Crystal record: Hf5ZrC3N3 (Amm2)

The starting structure is that of HfN (Fm-3m), with 1/2 of the N replaced by C and 1/6 of the Hf replaced by Zr in one ordered arrangement.

Our DFT code relaxed the cell in r2SCAN, with our DFT code's soft PAW datasets, plane waves to 500 eV, Gaussian smearing of 0.1 eV. A copy was also relaxed with the machine-learned potential MACE-MPA-0.

Computing times, on virtual CPUs of a shared AMD EPYC server
Method | k-points | One run
r2SCAN (our DFT code) | 8×8×8 | 2.2 min on 2 CPUs
r2SCAN (VASP) | 8×8×8 | not given
rMS-RPBEl (VASP) | 8×8×8 | not given
SCAN (VASP) | 8×8×8 | not given
HSE06 (our DFT code) | 8×8×8 | 85 s on 16 CPUs
MACE-MPA-0 | n/a | under 1 s on 1 CPU
One run is the wall time to compute the 12-atom cell from scratch, at fixed geometry with those k-points, plus any analysis of its bands, orbitals and charges, which differs between methods.

The formation energy's elemental references include diamond-cubic C. The density of states is a broadened average over interpolated bands, and can be 20% or more from the value at the Fermi level itself. The k-mesh alone can make changes of about 3% in the density of states, so its trend here is hardly resolved.

The crystal is orthorhombic, Amm2 (No. 38), with a = 4.591 Å, b = 4.591 Å, c = 13.814 Å. Its sites are C 2b (1/2, 0, 0.6668), 2a (0, 0, 0.1696), 2b (1/2, 0, 0.9982); N 2b (1/2, 0, 0.3351), 2a (0, 0, 0.4980), 2a (0, 0, 0.8319); Zr 2a (0, 0, 0.0013); Hf 2b (1/2, 0, 0.5017), 2a (0, 0, 0.6672), 2b (1/2, 0, 0.8335), 2b (1/2, 0, 0.1656), 2a (0, 0, 0.3309).

Method | Formation energy (eV/atom) | Bulk modulus (GPa) | Density of states within 0.4 eV of E_F (states/eV per atom)
r2SCAN | −1.578 | n/a | 0.21
MACE-MPA-0 | −1.473 | 291 | n/a

At 0 K, PBEsol in our DFT code finds no imaginary vibration at the zone centre.